Relaxed structures: InOF

Shear strain was applied to InOF between [100] and [010]. The strain is the decrease of the right angle between them, in hundredths of a radian. Only the atoms relaxed in the strained cells.

InOF (Fddd), relaxed in PBEsol:
{"group": "Fddd", "origin": 2, "cell": {"a": 7.057, "b": 8.408, "c": 10.23}, "sites": [["F", "16d", 0, 0, 0.5], ["In", "16f", 0.125, 0.3254, 0.125], ["O", "16g", 0.125, 0.125, 0.2614]]}

InOF (Fddd), +2.25% shear strain between [100] and [010], relaxed in PBEsol:
{"group": "C2/c", "cell": {"a": 7.058, "b": 10.23, "c": 5.428, "beta": 129.25}, "sites": [["F", "4a", 0, 0, 0], ["F", "4d", 0.25, 0.25, 0.5], ["In", "8f", 0.202, 0.3755, 0.1507], ["O", "4e", 0, 0.2387, 0.75], ["O", "4e", 0, 0.4884, 0.25]]}

InOF (Fddd), +4.5% shear strain between [100] and [010], relaxed in PBEsol:
{"group": "C2/c", "cell": {"a": 7.059, "b": 10.23, "c": 5.367, "beta": 128.49}, "sites": [["F", "4a", 0, 0, 0], ["F", "4d", 0.25, 0.25, 0.5], ["In", "8f", 0.2035, 0.3759, 0.1505], ["O", "4e", 0, 0.2389, 0.75], ["O", "4e", 0, 0.4881, 0.25]]}

InOF (Fddd), +6.75% shear strain between [100] and [010], relaxed in PBEsol:
{"group": "C2/c", "cell": {"a": 7.061, "b": 10.23, "c": 5.306, "beta": 127.73}, "sites": [["F", "4a", 0, 0, 0], ["F", "4d", 0.25, 0.25, 0.5], ["In", "8f", 0.205, 0.3764, 0.1501], ["O", "4e", 0, 0.2391, 0.75], ["O", "4e", 0, 0.4879, 0.25]]}
